Orthorhombic K2Rb2TeSe from first principles

K2Rb2TeSe was built from CsRbTe (P4/nmm) by replacing 50% of the Te by Se in an ordered pattern, then rearranging the Se and Te atoms into a pattern of space group Imm2, then replacing Cs by K.

How was it computed?
We optimised the atoms and lattice with plane-wave PBEsol in GPAW, keeping the symmetry. We then ran the hybrid HSE06 (VASP) and r2SCAN (VASP) on the result. For comparison we relaxed it with the machine-learned potential MACE-MPA-0.

Computing times, on virtual CPUs of a shared AMD EPYC server
Method | k-points | One run
PBEsol (GPAW) | 4×4×4 | 4 min on 6 CPUs
r2SCAN (VASP) | 4×4×4 | not given
r2SCANh (VASP) | 2×2×2 | not given
HSE06 (VASP) | 2×2×2 | not given
MACE-MPA-0 | n/a | under 1 s on 1 CPU
One run is the wall time to compute the 12-atom cell from scratch, at fixed geometry with those k-points, plus any analysis of its bands, orbitals and charges, which differs between methods. Semilocal runs correct the energies, forces and stresses of r2SCANh (VASP) and HSE06 (VASP) for a coarse k-mesh, and a single run's time leaves them out.

Spin-orbit coupling is left out of the properties listed below, though the crystal holds Te. The HSE06 k-mesh is coarse, which can put its gap about 0.05 eV off.

Where are the atoms?
The crystal is orthorhombic (Imma). Its primitive cell in fractional coordinates:
a, b, c = 9.801, 9.801, 9.801 Å; α, β, γ = 131.64°, 131.61°, 70.81°
Rb 0.25 0.2631 0.0131
Rb 0.75 0.7369 0.9869
Rb 0.25 0.7369 0.4869
Rb 0.75 0.2631 0.5131
Se 0.869 0.369 0
Se 0.631 0.631 0.5
Te 0.3688 0.8688 0
Te 0.1312 0.1312 0.5
K 0.9858 0 0.9858
K 0.5142 0.5 0.0142
K 0.9858 0.5 0.4858
K 0.5142 0 0.5142

What does the calculation predict?
Property | Method and value
Band gap (eV) | PBEsol gives 1.95, HSE06 gives 2.83, r2SCAN gives 2.43
Formation energy (eV/atom) | PBEsol gives −1.023, MACE-MPA-0 gives −1.059
Volume per atom (Å³) | PBEsol gives 42.94, MACE-MPA-0 gives 45.67
Bulk modulus (GPa) | MACE-MPA-0 gives 13
Harmonic-mean electron mass (m_e) | PBEsol gives 0.300, r2SCAN gives 0.322

In PBEsol the gap is nearly direct; the valence edge is mainly Te p.

What is known of its stability?
At 0 K, MACE-MPA-0 finds no imaginary vibration at the zone centre.